Relaxed structures: Bi2TaNbO8

In Bi2TaNbO8, a fraction x of the Bi atoms was replaced by Al. Every composition used one cell of 12 atoms with 2 of these sites, and the atoms and the lattice relaxed.

Bi2TaNbO8 (P2), relaxed in PBEsol (VASP):
{"group": "P2", "cell": {"a": 5.267, "b": 5.605, "c": 5.373, "beta": 96.79}, "sites": [["Bi", "1a", 0, 0.2237, 0], ["Bi", "1b", 0, 0.7804, 0.5], ["Nb", "1c", 0.5, 0.6818, 0], ["O", "2e", 0.2511, 0.903, 0.8665], ["O", "2e", 0.2512, 0.0946, 0.3649], ["O", "2e", 0.2833, 0.4299, 0.7579], ["O", "2e", 0.2851, 0.5689, 0.2583], ["Ta", "1d", 0.5, 0.3214, 0.5]]}

Bi2TaNbO8 (P2), relaxed in WC (Quantum ESPRESSO):
{"group": "P2", "cell": {"a": 5.271, "b": 5.608, "c": 5.378, "beta": 96.82}, "sites": [["Bi", "1a", 0, 0.2239, 0], ["Bi", "1b", 0, 0.7804, 0.5], ["Nb", "1c", 0.5, 0.6818, 0], ["O", "2e", 0.2511, 0.9036, 0.866], ["O", "2e", 0.2515, 0.0941, 0.3644], ["O", "2e", 0.2829, 0.4299, 0.7574], ["O", "2e", 0.2846, 0.5686, 0.2582], ["Ta", "1d", 0.5, 0.3213, 0.5]]}

AlBiTaNbO8 (P2), relaxed in PBEsol (VASP):
{"group": "P2", "cell": {"a": 4.843, "b": 5.727, "c": 5.127, "beta": 91.42}, "sites": [["Al", "1a", 0, 0.1783, 0], ["Bi", "1b", 0, 0.8206, 0.5], ["Nb", "1c", 0.5, 0.6746, 0], ["O", "2e", 0.2275, 0.1358, 0.3131], ["O", "2e", 0.2385, 0.8988, 0.882], ["O", "2e", 0.2563, 0.3772, 0.8164], ["O", "2e", 0.3188, 0.5933, 0.3141], ["Ta", "1d", 0.5, 0.3163, 0.5]]}

AlBiTaNbO8 (P2), relaxed in WC (Quantum ESPRESSO):
{"group": "P2", "cell": {"a": 4.846, "b": 5.737, "c": 5.133, "beta": 91.4}, "sites": [["Al", "1a", 0, 0.1789, 0], ["Bi", "1b", 0, 0.8211, 0.5], ["Nb", "1c", 0.5, 0.6744, 0], ["O", "2e", 0.2278, 0.1356, 0.313], ["O", "2e", 0.2387, 0.8988, 0.8815], ["O", "2e", 0.2562, 0.3772, 0.8163], ["O", "2e", 0.3179, 0.5929, 0.3142], ["Ta", "1d", 0.5, 0.3164, 0.5]]}

Al2TaNbO8 (P2), relaxed in WC (Quantum ESPRESSO):
{"group": "P2", "cell": {"a": 4.54, "b": 5.457, "c": 4.885, "beta": 91.6}, "sites": [["Al", "1a", 0, 0.843, 0], ["Al", "1b", 0, 0.154, 0.5], ["Nb", "1c", 0.5, 0.3125, 0], ["O", "2e", 0.2226, 0.1119, 0.1784], ["O", "2e", 0.2241, 0.891, 0.6784], ["O", "2e", 0.2657, 0.6182, 0.1626], ["O", "2e", 0.2672, 0.3831, 0.6628], ["Ta", "1d", 0.5, 0.6821, 0.5]]}
